Relaxed structures: Co4Cu3

Shear strain was applied to Co4Cu3 between [1-100] and [11-20]. The strain is the decrease of the right angle between them, in hundredths of a radian. Only the atoms relaxed in the strained cells.

Co4Cu3 (P3m1), +1.5% shear strain between [1-100] and [11-20], spin-polarized, relaxed in PBEsol:
14
Lattice="2.1485 1.2511 0 -2.13 1.219 0 0 0 28.5646" pbc="T T T"
Cu -0.704 1.22 0.982
Co 0.722 1.25 3.071
Co -0.704 1.228 4.984
Cu 0.722 1.254 7.075
Co -0.703 1.223 9.146
Cu 0.722 1.251 11.214
Cu -0.703 1.221 13.314
Co 0.722 1.247 15.402
Co -0.703 1.225 17.312
Cu 0.722 1.252 19.4
Cu -0.704 1.222 21.497
Co 0.722 1.247 23.573
Co -0.703 1.203 25.518
Co 0.722 1.247 27.464

Co4Cu3 (P3m1), +3% shear strain between [1-100] and [11-20], spin-polarized, relaxed in PBEsol:
14
Lattice="2.1578 1.2672 0 -2.1207 1.203 0 0 0 28.5646" pbc="T T T"
Cu -0.694 1.205 0.983
Co 0.73 1.263 3.071
Co -0.694 1.219 4.984
Cu 0.731 1.27 7.075
Co -0.693 1.209 9.146
Cu 0.731 1.265 11.214
Cu -0.692 1.206 13.314
Co 0.732 1.259 15.402
Co -0.693 1.214 17.312
Cu 0.73 1.268 19.399
Cu -0.693 1.209 21.497
Co 0.729 1.261 23.574
Co -0.693 1.184 25.518
Co 0.73 1.26 27.464

Co4Cu3 (P3m1), +4.5% shear strain between [1-100] and [11-20], spin-polarized, relaxed in PBEsol:
14
Lattice="2.167 1.2832 0 -2.1114 1.187 0 0 0 28.5646" pbc="T T T"
Cu -0.684 1.189 0.983
Co 0.739 1.274 3.071
Co -0.685 1.208 4.984
Cu 0.738 1.286 7.075
Co -0.682 1.194 9.146
Cu 0.74 1.279 11.214
Cu -0.679 1.188 13.314
Co 0.742 1.27 15.401
Co -0.683 1.201 17.311
Cu 0.737 1.285 19.399
Cu -0.683 1.195 21.496
Co 0.736 1.276 23.574
Co -0.684 1.172 25.519
Co 0.737 1.274 27.464
